Relaxed structures: Y3PbC

In Y3PbC, every Pb atom was replaced by Al, In or Sn. Each began in the structure of Y3PbC, and the atoms and the lattice relaxed within its symmetry.

Y3PbC (Pm-3m), relaxed in PBEsol (VASP):
{"group": "Pm-3m", "cell": {"a": 4.856}, "sites": [["C", "1b", 0.5, 0.5, 0.5], ["Pb", "1a", 0, 0, 0], ["Y", "3c", 0, 0.5, 0.5]]}

Y3AlC (Pm-3m), relaxed in PBEsol (VASP):
{"group": "Pm-3m", "cell": {"a": 4.837}, "sites": [["Al", "1a", 0, 0, 0], ["C", "1b", 0.5, 0.5, 0.5], ["Y", "3c", 0, 0.5, 0.5]]}

Y3AlC (Pm-3m), relaxed in LDA (Quantum ESPRESSO):
{"group": "Pm-3m", "cell": {"a": 4.794}, "sites": [["Al", "1a", 0, 0, 0], ["C", "1b", 0.5, 0.5, 0.5], ["Y", "3c", 0, 0.5, 0.5]]}

Y3InC (Pm-3m), relaxed in PBEsol (VASP):
{"group": "Pm-3m", "cell": {"a": 4.865}, "sites": [["C", "1b", 0.5, 0.5, 0.5], ["In", "1a", 0, 0, 0], ["Y", "3c", 0, 0.5, 0.5]]}

Y3InC (Pm-3m), relaxed in LDA (Quantum ESPRESSO):
{"group": "Pm-3m", "cell": {"a": 4.815}, "sites": [["C", "1b", 0.5, 0.5, 0.5], ["In", "1a", 0, 0, 0], ["Y", "3c", 0, 0.5, 0.5]]}

Y3SnC (Pm-3m), relaxed in PBEsol (VASP):
{"group": "Pm-3m", "cell": {"a": 4.833}, "sites": [["C", "1b", 0.5, 0.5, 0.5], ["Sn", "1a", 0, 0, 0], ["Y", "3c", 0, 0.5, 0.5]]}

Y3SnC (Pm-3m), relaxed in LDA (Quantum ESPRESSO):
{"group": "Pm-3m", "cell": {"a": 4.789}, "sites": [["C", "1b", 0.5, 0.5, 0.5], ["Sn", "1a", 0, 0, 0], ["Y", "3c", 0, 0.5, 0.5]]}

Y3SnC (Pm-3m), held on the lattice of Y3PbC, relaxed in PBEsol (VASP):
{"group": "Pm-3m", "cell": {"a": 4.856}, "sites": [["C", "1b", 0.5, 0.5, 0.5], ["Sn", "1a", 0, 0, 0], ["Y", "3c", 0, 0.5, 0.5]]}

Y3SnC (Pm-3m), held on the lattice of Y3PbC, relaxed in LDA (Quantum ESPRESSO):
{"group": "Pm-3m", "cell": {"a": 4.812}, "sites": [["C", "1b", 0.5, 0.5, 0.5], ["Sn", "1a", 0, 0, 0], ["Y", "3c", 0, 0.5, 0.5]]}
